Relaxed structures: Ta12SbAs17P6

A second Sb atom was put on As sites at different distances from the first, in Sb-doped Ta2As3P. All runs used one cell of 36 atoms, in which the atoms and the lattice relaxed.

Ta12SbAs17P6 (Cm), relaxed in r2SCAN:
{"group": "Cm", "cell": {"a": 9.319, "b": 10.238, "c": 13.419, "beta": 96.43}, "sites": [["As", "2a", 0.1011, 0, 0.7026], ["As", "2a", 0.1033, 0.5, 0.1922], ["As", "2a", 0.1258, 0.5, 0.4857], ["As", "2a", 0.3763, 0, 0.5167], ["As", "2a", 0.3967, 0, 0.8083], ["As", "4b", 0.1013, 0.3333, 0.7024], ["As", "4b", 0.1031, 0.1653, 0.191], ["As", "4b", 0.1265, 0.1655, 0.4868], ["As", "4b", 0.373, 0.3325, 0.5149], ["As", "4b", 0.3967, 0.3335, 0.8081], ["As", "4b", 0.3986, 0.1673, 0.2963], ["P", "2a", 0.116, 0, 0.9859], ["P", "2a", 0.3825, 0.5, 0.0125], ["P", "4b", 0.1158, 0.3335, 0.9856], ["P", "4b", 0.383, 0.1661, 0.0123], ["Sb", "2a", 0.4056, 0.5, 0.3038], ["Ta", "2a", 0.1894, 0.5, 0.8572], ["Ta", "2a", 0.2016, 0, 0.3468], ["Ta", "2a", 0.308, 0.5, 0.6549], ["Ta", "2a", 0.3099, 0, 0.1411], ["Ta", "4b", 0.1875, 0.3292, 0.3458], ["Ta", "4b", 0.1893, 0.1666, 0.8575], ["Ta", "4b", 0.3084, 0.1666, 0.6559], ["Ta", "4b", 0.3088, 0.3313, 0.1396]]}

Ta12SbAs17P6 (Cm), relaxed in PBEsol:
{"group": "Cm", "cell": {"a": 9.286, "b": 10.092, "c": 13.343, "beta": 96.75}, "sites": [["As", "2a", 0.1, 0, 0.7014], ["As", "2a", 0.102, 0.5, 0.1903], ["As", "2a", 0.1268, 0.5, 0.4857], ["As", "2a", 0.3757, 0, 0.5167], ["As", "2a", 0.3979, 0, 0.8103], ["As", "4b", 0.1002, 0.3333, 0.7012], ["As", "4b", 0.1018, 0.1652, 0.1889], ["As", "4b", 0.1273, 0.1653, 0.487], ["As", "4b", 0.3722, 0.3323, 0.5148], ["As", "4b", 0.3979, 0.3335, 0.8101], ["As", "4b", 0.3998, 0.1674, 0.2972], ["P", "2a", 0.1169, 0, 0.9863], ["P", "2a", 0.3814, 0.5, 0.0121], ["P", "4b", 0.1168, 0.3335, 0.986], ["P", "4b", 0.382, 0.1661, 0.0119], ["Sb", "2a", 0.4065, 0.5, 0.3055], ["Ta", "2a", 0.1895, 0.5, 0.857], ["Ta", "2a", 0.2016, 0, 0.3462], ["Ta", "2a", 0.3082, 0.5, 0.6555], ["Ta", "2a", 0.3098, 0, 0.1412], ["Ta", "4b", 0.1872, 0.329, 0.3451], ["Ta", "4b", 0.1894, 0.1666, 0.8573], ["Ta", "4b", 0.3086, 0.1666, 0.6565], ["Ta", "4b", 0.3086, 0.3314, 0.1399]]}

Ta6SbAs8P3 (P1), close pair, relaxed in r2SCAN:
36
Lattice="4.6825 -5.1425 0.021 -4.6795 -5.1398 -0.0183 1.56 0.0031 -13.3405" pbc="T T T"
P 0.448 -6.844 -13.178
P 5.122 -5.149 -13.17
P 0.445 -3.417 -13.189
Ta 4.153 -6.87 -11.487
Ta -0.398 -5.095 -11.481
Ta 4.274 -3.446 -11.484
Sb 2.175 -1.704 -10.885
As 2.231 -8.588 -10.772
As 2.229 -5.133 -10.755
As 0.144 -6.858 -9.398
As 0.145 -3.406 -9.382
Sb 4.878 -5.146 -9.252
Ta 2.775 -6.897 -8.706
Ta -1.77 -5.121 -8.696
Ta 2.784 -3.406 -8.681
As 1.991 -8.575 -6.828
As 1.983 -5.148 -6.84
As 1.992 -1.702 -6.829
As -0.423 -8.558 -6.456
As -0.426 -1.722 -6.464
As -0.399 -5.141 -6.435
Ta -1.25 -6.853 -4.585
Ta 3.429 -5.143 -4.582
Ta -1.25 -3.426 -4.589
As 1.422 -6.855 -3.962
As -3.26 -5.14 -3.979
As 1.422 -3.427 -3.963
As -0.667 -8.569 -2.562
As -0.667 -5.139 -2.56
As -0.666 -1.711 -2.566
Ta -2.682 -6.852 -1.909
Ta 1.997 -5.141 -1.902
Ta -2.686 -3.425 -1.918
P 1.087 -6.851 -0.219
P -3.564 -5.134 -0.214
P 1.115 -3.434 -0.198

Ta6SbAs8P3 (P1), close pair, relaxed in PBEsol:
36
Lattice="4.6677 -5.0669 0.0099 -4.6652 -5.0646 -0.0075 1.5861 0.0028 -13.2624" pbc="T T T"
P 0.468 -6.744 -13.104
P 5.129 -5.075 -13.108
P 0.467 -3.366 -13.118
Ta 4.165 -6.768 -11.422
Ta -0.371 -5.02 -11.406
Ta 4.287 -3.398 -11.417
Sb 2.187 -1.678 -10.855
As 2.24 -8.464 -10.736
As 2.238 -5.056 -10.716
As 0.175 -6.76 -9.329
As 0.175 -3.353 -9.309
Sb 4.891 -5.072 -9.183
Ta 2.785 -6.797 -8.667
Ta -1.744 -5.047 -8.648
Ta 2.794 -3.353 -8.645
As 2.005 -8.452 -6.786
As 2 -5.072 -6.801
As 2.007 -1.675 -6.788
As -0.415 -8.431 -6.42
As -0.388 -5.065 -6.398
As -0.417 -1.698 -6.427
Ta 3.428 -5.067 -4.556
Ta -1.237 -3.376 -4.551
Ta -1.237 -6.752 -4.547
As 1.416 -6.755 -3.958
As -3.253 -5.065 -3.964
As 1.416 -3.376 -3.958
As -0.649 -8.443 -2.519
As -0.65 -5.064 -2.517
As -0.648 -1.686 -2.523
Ta -2.667 -6.752 -1.895
Ta 1.997 -5.067 -1.9
Ta -2.671 -3.374 -1.904
P 1.091 -6.751 -0.214
P -3.542 -5.057 -0.198
P 1.123 -3.385 -0.192

Ta6SbAs8P3 (Cm), middle pair, relaxed in r2SCAN:
{"group": "Cm", "cell": {"a": 9.355, "b": 10.272, "c": 13.473, "beta": 96.55}, "sites": [["As", "2a", 0.1026, 0, 0.704], ["As", "2a", 0.1053, 0.5, 0.191], ["As", "2a", 0.3607, 0, 0.5189], ["As", "2a", 0.3968, 0, 0.8089], ["As", "4b", 0.1019, 0.3335, 0.7039], ["As", "4b", 0.1042, 0.1642, 0.189], ["As", "4b", 0.1247, 0.1667, 0.486], ["As", "4b", 0.3719, 0.3311, 0.5159], ["As", "4b", 0.3974, 0.3328, 0.8101], ["As", "4b", 0.4, 0.1662, 0.2939], ["P", "2a", 0.1165, 0, 0.9856], ["P", "2a", 0.3834, 0.5, 0.0124], ["P", "4b", 0.1163, 0.3336, 0.9855], ["P", "4b", 0.3842, 0.1657, 0.0123], ["Sb", "2a", 0.1209, 0.5, 0.4872], ["Sb", "2a", 0.4049, 0.5, 0.3025], ["Ta", "2a", 0.1897, 0.5, 0.8579], ["Ta", "2a", 0.2001, 0, 0.3455], ["Ta", "2a", 0.3109, 0, 0.1403], ["Ta", "2a", 0.3133, 0.5, 0.6599], ["Ta", "4b", 0.1898, 0.3252, 0.3419], ["Ta", "4b", 0.19, 0.1666, 0.8586], ["Ta", "4b", 0.307, 0.1673, 0.6575], ["Ta", "4b", 0.31, 0.3309, 0.1382]]}

Ta6SbAs8P3 (Cm), middle pair, relaxed in PBEsol:
{"group": "Cm", "cell": {"a": 9.325, "b": 10.124, "c": 13.395, "beta": 96.82}, "sites": [["As", "2a", 0.1013, 0, 0.7028], ["As", "2a", 0.1041, 0.5, 0.1893], ["As", "2a", 0.3597, 0, 0.5187], ["As", "2a", 0.3982, 0, 0.8109], ["As", "4b", 0.1006, 0.3336, 0.7028], ["As", "4b", 0.1029, 0.1642, 0.1869], ["As", "4b", 0.1254, 0.1666, 0.4863], ["As", "4b", 0.3713, 0.331, 0.5157], ["As", "4b", 0.3988, 0.3329, 0.8121], ["As", "4b", 0.4014, 0.1663, 0.2948], ["P", "2a", 0.1175, 0, 0.9861], ["P", "2a", 0.3826, 0.5, 0.0119], ["P", "4b", 0.1173, 0.3336, 0.986], ["P", "4b", 0.3834, 0.1656, 0.0118], ["Sb", "2a", 0.1202, 0.5, 0.4871], ["Sb", "2a", 0.406, 0.5, 0.3043], ["Ta", "2a", 0.1899, 0.5, 0.8577], ["Ta", "2a", 0.2003, 0, 0.3449], ["Ta", "2a", 0.3109, 0, 0.1404], ["Ta", "2a", 0.3132, 0.5, 0.6601], ["Ta", "4b", 0.1897, 0.3249, 0.3415], ["Ta", "4b", 0.1902, 0.1666, 0.8583], ["Ta", "4b", 0.3071, 0.1674, 0.6581], ["Ta", "4b", 0.3099, 0.3311, 0.1386]]}

Ta6SbAs8P3 (Cm), far pair, relaxed in r2SCAN:
{"group": "Cm", "cell": {"a": 9.359, "b": 10.268, "c": 13.475, "beta": 96.57}, "sites": [["As", "2a", 0.1014, 0, 0.704], ["As", "2a", 0.1029, 0.5, 0.1915], ["As", "2a", 0.1421, 0.5, 0.4834], ["As", "2a", 0.3944, 0, 0.8094], ["As", "4b", 0.1, 0.3341, 0.7048], ["As", "4b", 0.1021, 0.1657, 0.1892], ["As", "4b", 0.1282, 0.1666, 0.4857], ["As", "4b", 0.3752, 0.3312, 0.5156], ["As", "4b", 0.3953, 0.3343, 0.8102], ["As", "4b", 0.3981, 0.1669, 0.2946], ["P", "2a", 0.1143, 0, 0.9859], ["P", "2a", 0.3815, 0.5, 0.0127], ["P", "4b", 0.1144, 0.334, 0.9856], ["P", "4b", 0.3825, 0.1661, 0.0125], ["Sb", "2a", 0.3825, 0, 0.5153], ["Sb", "2a", 0.404, 0.5, 0.3023], ["Ta", "2a", 0.1881, 0.5, 0.8579], ["Ta", "2a", 0.1971, 0, 0.3416], ["Ta", "2a", 0.3094, 0, 0.14], ["Ta", "2a", 0.3099, 0.5, 0.6562], ["Ta", "4b", 0.1878, 0.1669, 0.8591], ["Ta", "4b", 0.1889, 0.3284, 0.3442], ["Ta", "4b", 0.3059, 0.1702, 0.6597], ["Ta", "4b", 0.3078, 0.3312, 0.1386]]}

Ta6SbAs8P3 (Cm), far pair, relaxed in PBEsol:
{"group": "Cm", "cell": {"a": 9.329, "b": 10.12, "c": 13.397, "beta": 96.83}, "sites": [["As", "2a", 0.1, 0, 0.7027], ["As", "2a", 0.1016, 0.5, 0.1897], ["As", "2a", 0.1433, 0.5, 0.4835], ["As", "2a", 0.3957, 0, 0.8112], ["As", "4b", 0.0985, 0.3341, 0.7037], ["As", "4b", 0.1008, 0.1656, 0.1871], ["As", "4b", 0.1286, 0.1664, 0.486], ["As", "4b", 0.3744, 0.3309, 0.5153], ["As", "4b", 0.3966, 0.3343, 0.8121], ["As", "4b", 0.3994, 0.167, 0.2956], ["P", "2a", 0.1152, 0, 0.9864], ["P", "2a", 0.3804, 0.5, 0.0123], ["P", "4b", 0.1154, 0.334, 0.9862], ["P", "4b", 0.3817, 0.1661, 0.012], ["Sb", "2a", 0.3833, 0, 0.5153], ["Sb", "2a", 0.4049, 0.5, 0.304], ["Ta", "2a", 0.1882, 0.5, 0.8577], ["Ta", "2a", 0.1971, 0, 0.3413], ["Ta", "2a", 0.3093, 0, 0.1402], ["Ta", "2a", 0.3097, 0.5, 0.6568], ["Ta", "4b", 0.188, 0.1669, 0.8588], ["Ta", "4b", 0.1886, 0.328, 0.3435], ["Ta", "4b", 0.3058, 0.1703, 0.6601], ["Ta", "4b", 0.3077, 0.3313, 0.1389]]}
